Relaxed structures: Mg3YPd4

In Mg3YPd4, one Y atom in 4 was replaced by Sc, Zr or Lu. All runs used one cell of 32 atoms, in which the atoms and the lattice relaxed.

Sc substituting for Y in Mg3YPd4 (P4/mmm), 1 in 4, relaxed in r2SCAN (VASP):
{"group": "I4/mmm", "cell": {"a": 9.245, "c": 12.763}, "sites": [["Mg", "4d", 0, 0.5, 0.25], ["Mg", "4e", 0, 0, 0.2478], ["Mg", "8f", 0.25, 0.25, 0.25], ["Mg", "8h", 0.2479, 0.2479, 0], ["Pd", "16n", 0, 0.2442, 0.1292], ["Pd", "16n", 0, 0.2497, 0.3659], ["Sc", "2a", 0, 0, 0], ["Y", "2b", 0, 0, 0.5], ["Y", "4c", 0, 0.5, 0]]}

Sc substituting for Y in Mg3YPd4 (P4/mmm), 1 in 4, relaxed in PBEsol (VASP):
{"group": "I4/mmm", "cell": {"a": 9.202, "c": 12.65}, "sites": [["Mg", "4d", 0, 0.5, 0.25], ["Mg", "4e", 0, 0, 0.2479], ["Mg", "8f", 0.25, 0.25, 0.25], ["Mg", "8h", 0.2484, 0.2484, 0], ["Pd", "16n", 0, 0.2444, 0.1286], ["Pd", "16n", 0, 0.2496, 0.3669], ["Sc", "2a", 0, 0, 0], ["Y", "2b", 0, 0, 0.5], ["Y", "4c", 0, 0.5, 0]]}

Zr substituting for Y in Mg3YPd4 (P4/mmm), 1 in 4, relaxed in r2SCAN (VASP):
{"group": "I4/mmm", "cell": {"a": 9.292, "c": 12.675}, "sites": [["Mg", "4d", 0, 0.5, 0.25], ["Mg", "4e", 0, 0, 0.2492], ["Mg", "8f", 0.25, 0.25, 0.25], ["Mg", "8h", 0.2491, 0.2491, 0], ["Pd", "16n", 0, 0.2429, 0.1291], ["Pd", "16n", 0, 0.2501, 0.366], ["Y", "2b", 0, 0, 0.5], ["Y", "4c", 0, 0.5, 0], ["Zr", "2a", 0, 0, 0]]}

Zr substituting for Y in Mg3YPd4 (P4/mmm), 1 in 4, relaxed in PBEsol (VASP):
{"group": "I4/mmm", "cell": {"a": 9.247, "c": 12.569}, "sites": [["Mg", "4d", 0, 0.5, 0.25], ["Mg", "4e", 0, 0, 0.2494], ["Mg", "8f", 0.25, 0.25, 0.25], ["Mg", "8h", 0.2494, 0.2494, 0], ["Pd", "16n", 0, 0.2432, 0.1287], ["Pd", "16n", 0, 0.25, 0.3669], ["Y", "2b", 0, 0, 0.5], ["Y", "4c", 0, 0.5, 0], ["Zr", "2a", 0, 0, 0]]}

Lu substituting for Y in Mg3YPd4 (P4/mmm), 1 in 4, relaxed in r2SCAN (VASP):
{"group": "I4/mmm", "cell": {"a": 9.264, "c": 12.823}, "sites": [["Lu", "2a", 0, 0, 0], ["Mg", "4d", 0, 0.5, 0.25], ["Mg", "4e", 0, 0, 0.2492], ["Mg", "8f", 0.25, 0.25, 0.25], ["Mg", "8h", 0.2492, 0.2492, 0], ["Pd", "16n", 0, 0.2478, 0.1317], ["Pd", "16n", 0, 0.2499, 0.3664], ["Y", "2b", 0, 0, 0.5], ["Y", "4c", 0, 0.5, 0]]}

Lu substituting for Y in Mg3YPd4 (P4/mmm), 1 in 4, relaxed in PBEsol (VASP):
{"group": "I4/mmm", "cell": {"a": 9.217, "c": 12.721}, "sites": [["Lu", "2a", 0, 0, 0], ["Mg", "4d", 0, 0.5, 0.25], ["Mg", "4e", 0, 0, 0.2493], ["Mg", "8f", 0.25, 0.25, 0.25], ["Mg", "8h", 0.2494, 0.2494, 0], ["Pd", "16n", 0, 0.2481, 0.1311], ["Pd", "16n", 0, 0.2499, 0.3672], ["Y", "2b", 0, 0, 0.5], ["Y", "4c", 0, 0.5, 0]]}
